Relaxed structures: Hf4SSe4Te3

One point defect at a time was put into Hf4SSe4Te3: Se vacancy (site 2 of 4); Hf vacancy (next to 2 S and 4 Se). The perfect cell has 24 atoms. Its lattice was held, and the atoms relaxed.

A neutral Se vacancy (site 2 of 4) in Hf4SSe4Te3 (P1), 24-atom cell, relaxed in r2SCAN+D3(BJ):
23
Lattice="0 -7.618 0 -1.631 3.809 6.3855 -11.6896 1.9045 -6.3621" pbc="T T T"
Te -10.255 -3.809 -4.871
Te -10.278 0 -4.87
S -7.336 -5.713 -2.984
S -7.332 -1.905 -2.985
Te -11.032 -1.904 -1.686
Te -11.033 1.904 -1.686
Hf -6.308 -3.809 -1.608
Hf -6.305 0 -1.606
Se -5.091 -1.905 -0.141
Se -5.088 1.905 -0.143
Se -8.319 -3.811 0.176
Se -8.316 0.002 0.176
Te -2.322 -3.799 1.645
Hf -7.109 -1.904 1.635
Te -2.321 -0.009 1.645
Hf -7.102 1.904 1.638
Se -5.868 -0.003 3.065
Se -5.87 3.812 3.064
Hf -0.857 -1.905 3.224
Hf -0.858 1.904 3.202
Se -2.87 1.905 4.944
Hf -1.65 -3.793 6.318
Hf -1.65 -0.016 6.318

A neutral Se vacancy (site 2 of 4) in Hf4SSe4Te3 (P1), 24-atom cell, relaxed in rVV10 (doubtful: it relaxed to a cell whose proportions differ from the given one's by over 8%):
23
Lattice="0 -7.678 0 -1.6454 3.839 6.4535 -11.6678 1.9195 -6.3979" pbc="T T T"
Te -10.21 -3.839 -4.888
Te -10.236 0 -4.889
S -7.349 -5.759 -3.004
S -7.344 -1.919 -3.005
Te -10.991 -1.918 -1.669
Te -10.992 1.918 -1.669
Hf -6.304 -3.839 -1.612
Hf -6.301 0 -1.61
Se -5.054 -1.92 -0.124
Se -5.05 1.92 -0.126
Se -8.348 -3.841 0.191
Se -8.343 0.002 0.191
Te -2.364 -3.827 1.654
Hf -7.105 -1.919 1.671
Te -2.363 -0.011 1.653
Hf -7.095 1.919 1.676
Se -5.832 -0.004 3.123
Se -5.833 3.842 3.122
Hf -0.864 -1.92 3.25
Hf -0.89 1.919 3.236
Se -2.929 1.92 4.99
Hf -1.666 -3.831 6.389
Hf -1.667 -0.008 6.389

A neutral Hf vacancy (next to 2 S and 4 Se) in Hf4SSe4Te3 (P1), 24-atom cell, relaxed in r2SCAN+D3(BJ) (doubtful: the cell, or its vacuum, may be too small for this result):
23
Lattice="0 -7.618 0 -1.631 3.809 6.3855 -11.6896 1.9045 -6.3621" pbc="T T T"
Te -10.215 -3.806 -4.789
Te -10.196 -0.007 -4.799
S -7.446 -5.73 -3.181
S -7.44 -1.886 -3.178
Hf -12.5 -0.012 -3.077
Hf -6.646 0.004 -1.903
Te -10.978 -1.922 -1.592
Te -10.987 1.918 -1.596
Se -7.66 -3.806 -0.086
Se -5.047 -1.221 -0.068
Se -5.042 1.218 -0.066
Hf -0.038 -3.812 0.013
Hf -0.029 0 0.027
Se -8.445 0.004 0.098
Hf -7.224 -1.894 1.626
Hf -7.221 1.898 1.626
Te -2.326 -3.803 1.728
Te -2.28 -0.01 1.772
Se -6.013 0.003 3.018
Se -5.959 3.813 3.025
Hf -0.845 1.914 3.277
Se -2.841 -1.913 4.995
Se -2.856 1.91 5.001

A neutral Hf vacancy (next to 2 S and 4 Se) in Hf4SSe4Te3 (P1), 24-atom cell, relaxed in rVV10 (doubtful: it relaxed to a cell whose proportions differ from the given one's by over 8%):
23
Lattice="0 -7.678 0 -1.6454 3.839 6.4535 -11.6678 1.9195 -6.3979" pbc="T T T"
Te -10.183 -3.836 -4.805
Te -10.161 -0.008 -4.818
S -7.447 -5.772 -3.211
S -7.44 -1.904 -3.206
Hf -12.498 -0.016 -3.079
Hf -6.655 0.005 -1.905
Te -10.948 -1.941 -1.569
Te -10.959 1.936 -1.576
Se -7.636 -3.836 -0.08
Se -5.018 -1.264 -0.086
Se -5.013 1.264 -0.085
Hf -0.062 -3.843 0.008
Hf -0.051 0 0.026
Se -8.452 0.004 0.127
Te -2.385 -3.833 1.739
Hf -7.191 -1.908 1.683
Hf -7.188 1.914 1.684
Te -2.332 -0.013 1.797
Se -5.938 0.003 3.092
Se -5.902 3.843 3.092
Hf -0.874 1.933 3.311
Se -2.906 -1.931 5.039
Se -2.924 1.926 5.046
